Relaxed structures: Ga3Al3N5As

Biaxial strain was applied to Ga3Al3N5As in the (001) plane. Positive strain is tensile. Indices refer to the conventional cell of the ordered crystal (Cm). The atoms and the rest of the lattice relaxed, so that the only stress is the imposed one.

Ga3Al3N5As (Cm), -1% biaxial strain in the (001) plane, relaxed in PBE (VASP):
{"group": "Cm", "cell": {"a": 12.203, "b": 3.265, "c": 7.935, "beta": 105.63}, "sites": [["Al", "2a", 0.0494, 0, 0.6073], ["Al", "2a", 0.0962, 0, 0.1973], ["Al", "2a", 0.4134, 0, 0.2566], ["As", "2a", 0.2708, 0, 0.401], ["Ga", "2a", 0.2187, 0.5, 0.9537], ["Ga", "2a", 0.2735, 0.5, 0.6061], ["Ga", "2a", 0.444, 0, 0.8821], ["N", "2a", 0.0878, 0.5, 0.068], ["N", "2a", 0.1368, 0.5, 0.6932], ["N", "2a", 0.3208, 0, 0.0128], ["N", "2a", 0.435, 0.5, 0.7427], ["N", "2a", 0.4936, 0.5, 0.3392]]}

Ga3Al3N5As (Cm), +1% biaxial strain in the (001) plane, relaxed in PBE (VASP):
{"group": "Cm", "cell": {"a": 12.45, "b": 3.331, "c": 7.821, "beta": 105.86}, "sites": [["Al", "2a", 0.0509, 0, 0.6089], ["Al", "2a", 0.0948, 0, 0.1974], ["Al", "2a", 0.4132, 0, 0.258], ["As", "2a", 0.2699, 0, 0.3998], ["Ga", "2a", 0.2192, 0.5, 0.9555], ["Ga", "2a", 0.2741, 0.5, 0.6052], ["Ga", "2a", 0.4443, 0, 0.8808], ["N", "2a", 0.0876, 0.5, 0.0694], ["N", "2a", 0.1374, 0.5, 0.6922], ["N", "2a", 0.3206, 0, 0.0112], ["N", "2a", 0.4358, 0.5, 0.7426], ["N", "2a", 0.4923, 0.5, 0.3388]]}

Ga3Al3N5As (Cm), +2% biaxial strain in the (001) plane, relaxed in PBE (VASP):
{"group": "Cm", "cell": {"a": 12.573, "b": 3.364, "c": 7.767, "beta": 106.01}, "sites": [["Al", "2a", 0.0514, 0, 0.6095], ["Al", "2a", 0.0943, 0, 0.1976], ["Al", "2a", 0.4132, 0, 0.2585], ["As", "2a", 0.2697, 0, 0.3996], ["Ga", "2a", 0.2193, 0.5, 0.9562], ["Ga", "2a", 0.2744, 0.5, 0.605], ["Ga", "2a", 0.4444, 0, 0.8803], ["N", "2a", 0.0875, 0.5, 0.0703], ["N", "2a", 0.1375, 0.5, 0.6916], ["N", "2a", 0.3204, 0, 0.0103], ["N", "2a", 0.4362, 0.5, 0.7428], ["N", "2a", 0.4917, 0.5, 0.3384]]}

Ga3Al3N5As (Cm), +2% biaxial strain in the (001) plane, other dimensions held, relaxed in PBE (VASP):
{"group": "Cm", "cell": {"a": 12.573, "b": 3.364, "c": 7.888, "beta": 106.02}, "sites": [["Al", "2a", 0.0512, 0, 0.6094], ["Al", "2a", 0.0943, 0, 0.1975], ["Al", "2a", 0.4126, 0, 0.2581], ["As", "2a", 0.2695, 0, 0.4], ["Ga", "2a", 0.2192, 0.5, 0.9551], ["Ga", "2a", 0.2746, 0.5, 0.6047], ["Ga", "2a", 0.4446, 0, 0.8812], ["N", "2a", 0.0876, 0.5, 0.0698], ["N", "2a", 0.1379, 0.5, 0.6918], ["N", "2a", 0.3207, 0, 0.0114], ["N", "2a", 0.436, 0.5, 0.743], ["N", "2a", 0.4919, 0.5, 0.3381]]}
